Monoclinic Ti4Se3Te5 from first principles

This crystal was modelled from Mo4Se3Te5 (Pm; itself made from MoTe2 by substitution) by replacing Mo by Ti.

The geometry is from r2SCAN+D3(BJ) (VASP, 450 eV cutoff) under symmetry constraints. Single-point runs followed with LDA (GPAW). Values from PBE+D3(BJ) (VASP) follow a separate relaxation.

Computing times, on virtual CPUs of a shared server
Method | k-points | One run
r2SCAN+D3(BJ) (VASP) | 5×10×3 | not given
r2SCAN+D3(BJ) (GPAW) | 5×10×3 | 8.8 min on 8 CPUs
PBE+D3(BJ) (VASP) | 5×10×3 | not given
LDA (GPAW) | 5×10×3 | 4.6 min on 6 CPUs
One run is the wall time to compute the 12-atom cell from scratch, at fixed geometry with those k-points, plus any analysis of its bands, orbitals and charges, which differs between methods.

The density of states is a broadened average over interpolated bands, and can be 20% or more from the value at the Fermi level itself.

The crystal is monoclinic (Pm). Its primitive cell in POSCAR format:
Ti4Se3Te5
1.0
6.3782 0 -0.1912
0 3.6693 0
-1.3261 0 13.2374
Se Ti Te
3 4 5
Direct
0.6022 0 0.1146
0.368 0.5 0.8895
0.0688 0 0.3847
0.2571 0.5 0.4916
0.7699 0 0.4929
0.2486 0 0.0013
0.7207 0.5 0.0032
0.5607 0.5 0.362
0.4677 0 0.6262
0.1003 0.5 0.1331
0.8697 0 0.8727
0.9663 0.5 0.6283

Method | Formation energy (eV/atom) | Volume per atom (Å³) | Density of states within 0.4 eV of E_F (states/eV per atom)
r2SCAN+D3(BJ) | −1.002 | 25.74 | 0.34
PBE+D3(BJ) | −0.844 | 24.03 | 0.47
LDA | n/a | n/a | 0.46

It has no band gap in r2SCAN+D3(BJ), and the states at the Fermi level are mainly Ti d.